Relaxed structures: EuTiO3

Hydrostatic pressure was applied to EuTiO3. The atoms and the lattice relaxed at each pressure.

EuTiO3 (Pm-3m), at 3 GPa, spin-polarized, relaxed in PBEsol (VASP):
{"group": "Pm-3m", "cell": {"a": 3.86}, "sites": [["Eu", "1a", 0, 0, 0], ["O", "3c", 0, 0.5, 0.5], ["Ti", "1b", 0.5, 0.5, 0.5]]}

EuTiO3 (Pm-3m), at 6 GPa, spin-polarized, relaxed in PBEsol (VASP):
{"group": "Pm-3m", "cell": {"a": 3.841}, "sites": [["Eu", "1a", 0, 0, 0], ["O", "3c", 0, 0.5, 0.5], ["Ti", "1b", 0.5, 0.5, 0.5]]}

EuTiO3 (Pm-3m), at 9 GPa, spin-polarized, relaxed in PBEsol (VASP):
{"group": "Pm-3m", "cell": {"a": 3.824}, "sites": [["Eu", "1a", 0, 0, 0], ["O", "3c", 0, 0.5, 0.5], ["Ti", "1b", 0.5, 0.5, 0.5]]}

EuTiO3 (Pm-3m), at 12 GPa, spin-polarized, relaxed in PBEsol (VASP):
{"group": "Pm-3m", "cell": {"a": 3.808}, "sites": [["Eu", "1a", 0, 0, 0], ["O", "3c", 0, 0.5, 0.5], ["Ti", "1b", 0.5, 0.5, 0.5]]}
